Computed properties of TiNi4Ga (F-43m)

This crystal was derived from ZrNi4Ga (F-43m) by replacing Zr by Ti.

How was it computed?
Structure relaxed by r2SCAN in a DFT program. Relaxed separately: PBEsol.

Computing times, on virtual CPUs of a shared Intel Xeon server
Method | k-points | One run
r2SCAN | 10×10×10 | 80 s on 1 CPU
PBEsol | 10×10×10 | 44 s on 1 CPU
r2SCAN (second run) | 10×10×10 | 3.9 min on 1 CPU
HSE06 | 8×8×8 | 83 s on 6 CPUs
One run is the wall time to compute the 6-atom cell from scratch, at fixed geometry with those k-points, plus any analysis of its bands, orbitals and charges, which differs between methods.

A machine-learned potential finds that this structure, once disturbed, distorts and gains at least 10 meV per atom. The properties listed below are for a state with no moment on Ni. The plasma energy is the unscreened one, from the bands' slopes on the Fermi surface, which was sampled on a fine grid of its own, and not on the k-mesh. It is not the plasmon's energy, which is shifted by transitions between bands. Among metals that have been measured, Drude fits to optical data mostly come within 10% of such values for simple and noble metals. They are up to about 40% lower for transition metals and their compounds, and lower still for strongly correlated ones. The product ρλ of resistivity and mean free path follows from the Fermi surface alone, which was sampled on a fine grid of its own, and not on the k-mesh. It assumes one mean free path λ for all electrons, and gives neither ρ nor λ by itself. The smaller it is, the less resistivity a thin film's or wire's surfaces add. As a guide to real films it is rough: among metals that have been measured, fits to resistivity against thickness match it for some, and are larger for most, at times tenfold.

Where are the atoms?
The crystal is cubic (F-43m). Its primitive cell in JSON:
{"lattice_angstrom": [[0.0, 3.2959, 3.2959], [3.2959, 0.0, 3.2959], [3.2959, 3.2959, 0.0]], "species": ["Ni", "Ni", "Ni", "Ni", "Ga", "Ti"], "fractional": [[0.3751, 0.8748, 0.3751], [0.3751, 0.3751, 0.8748], [0.3751, 0.3751, 0.3751], [0.8748, 0.3751, 0.3751], [0.75, 0.75, 0.75], [0.0, 0.0, 0.0]]}

What does the calculation predict?
Property | r2SCAN | PBEsol
Formation energy (eV/atom) | −0.323 | −0.365
Volume per atom (Å³) | 11.93 | 11.84
Drude plasma energy (mean over directions), in eV | 3.09 | 3.00
Resistivity times mean free path, ρλ (mean over directions), in 10⁻¹⁶ Ω m² | 14.2 | 13.8

It has no band gap in r2SCAN, and the states at the Fermi level are mainly Ni d. It has none in HSE06 either.

What is known of its stability?
At 0 K, PBEsol finds it unstable, with imaginary vibration at the zone centre (down to 79i cm⁻¹).